Relaxed structures: AlSnO3

In AlSnO3, one Al atom in 6 was replaced by Zn, Ge or Cd. All runs used one cell of 30 atoms, in which the atoms and the lattice relaxed.

Zn substituting for Al in AlSnO3 (P-31m), 1 in 6, spin-polarized, relaxed in r2SCAN:
{"group": "R32", "cell": {"a": 8.662, "c": 19.403}, "sites": [["Al", "6c", 0, 0, 0.167], ["Al", "9e", 0, 0.3347, 0.5], ["O", "18f", 0.0906, 0.2115, 0.1133], ["O", "18f", 0.0922, 0.2226, 0.4431], ["O", "18f", 0.0927, 0.2126, 0.7803], ["Sn", "18f", 0.0004, 0.6691, 0.9279], ["Zn", "3b", 0, 0, 0.5]]}

Zn substituting for Al in AlSnO3 (P-31m), 1 in 6, spin-polarized, relaxed in PBEsol:
{"group": "R32", "cell": {"a": 8.692, "c": 19.319}, "sites": [["Al", "6c", 0, 0, 0.1669], ["Al", "9e", 0, 0.3345, 0.5], ["O", "18f", 0.0897, 0.2111, 0.1128], ["O", "18f", 0.0909, 0.2218, 0.4426], ["O", "18f", 0.0916, 0.2121, 0.7799], ["Sn", "18f", 0.0003, 0.6687, 0.9276], ["Zn", "3b", 0, 0, 0.5]]}

Zn substituting for Al in AlSnO3 (P-31m), 1 in 6, spin-polarized, relaxed in r2SCAN+D3(BJ):
{"group": "R32", "cell": {"a": 8.64, "c": 19.324}, "sites": [["Al", "6c", 0, 0, 0.167], ["Al", "9e", 0, 0.3348, 0.5], ["O", "18f", 0.0902, 0.2113, 0.1131], ["O", "18f", 0.0916, 0.2223, 0.4428], ["O", "18f", 0.0924, 0.2124, 0.78], ["Sn", "18f", 0.0003, 0.669, 0.9282], ["Zn", "3b", 0, 0, 0.5]]}

Ge substituting for Al in AlSnO3 (P-31m), 1 in 6, relaxed in r2SCAN:
{"group": "R32", "cell": {"a": 8.624, "c": 20.065}, "sites": [["Al", "6c", 0, 0, 0.1674], ["Al", "9e", 0, 0.3364, 0.5], ["Ge", "3b", 0, 0, 0.5], ["O", "18f", 0.0896, 0.212, 0.781], ["O", "18f", 0.0906, 0.2109, 0.4482], ["O", "18f", 0.0909, 0.2123, 0.1156], ["Sn", "18f", 0.002, 0.6709, 0.927]]}

Ge substituting for Al in AlSnO3 (P-31m), 1 in 6, relaxed in PBEsol:
{"group": "R32", "cell": {"a": 8.659, "c": 19.936}, "sites": [["Al", "6c", 0, 0, 0.1674], ["Al", "9e", 0, 0.3363, 0.5], ["Ge", "3b", 0, 0, 0.5], ["O", "18f", 0.0884, 0.2114, 0.7805], ["O", "18f", 0.0896, 0.2107, 0.4475], ["O", "18f", 0.0898, 0.2116, 0.115], ["Sn", "18f", 0.0021, 0.6711, 0.9269]]}

Ge substituting for Al in AlSnO3 (P-31m), 1 in 6, relaxed in r2SCAN+D3(BJ):
{"group": "R32", "cell": {"a": 8.605, "c": 19.957}, "sites": [["Al", "6c", 0, 0, 0.1673], ["Al", "9e", 0, 0.3363, 0.5], ["Ge", "3b", 0, 0, 0.5], ["O", "18f", 0.0892, 0.2117, 0.7807], ["O", "18f", 0.0903, 0.2108, 0.4479], ["O", "18f", 0.0906, 0.2121, 0.1152], ["Sn", "18f", 0.0021, 0.6709, 0.9273]]}

Cd substituting for Al in AlSnO3 (P-31m), 1 in 6, spin-polarized, relaxed in r2SCAN:
{"group": "R32", "cell": {"a": 8.758, "c": 19.446}, "sites": [["Al", "6c", 0, 0, 0.1668], ["Al", "9e", 0, 0.3391, 0.5], ["Cd", "3b", 0, 0, 0.5], ["O", "18f", 0.0905, 0.2114, 0.1133], ["O", "18f", 0.0952, 0.2126, 0.7814], ["O", "18f", 0.0957, 0.5254, 0.1062], ["Sn", "18f", 0.003, 0.6733, 0.9281]]}

Cd substituting for Al in AlSnO3 (P-31m), 1 in 6, spin-polarized, relaxed in PBEsol:
{"group": "R32", "cell": {"a": 8.78, "c": 19.371}, "sites": [["Al", "6c", 0, 0, 0.1668], ["Al", "9e", 0, 0.3387, 0.5], ["Cd", "3b", 0, 0, 0.5], ["O", "18f", 0.0897, 0.211, 0.1129], ["O", "18f", 0.094, 0.2121, 0.7809], ["O", "18f", 0.0949, 0.2363, 0.4391], ["Sn", "18f", 0.0028, 0.6728, 0.9279]]}

Cd substituting for Al in AlSnO3 (P-31m), 1 in 6, spin-polarized, relaxed in r2SCAN+D3(BJ):
{"group": "R32", "cell": {"a": 8.735, "c": 19.369}, "sites": [["Al", "6c", 0, 0, 0.1669], ["Al", "9e", 0, 0.3392, 0.5], ["Cd", "3b", 0, 0, 0.5], ["O", "18f", 0.0902, 0.2112, 0.1132], ["O", "18f", 0.095, 0.2124, 0.7811], ["O", "18f", 0.0957, 0.2372, 0.4392], ["Sn", "18f", 0.0028, 0.6732, 0.9283]]}
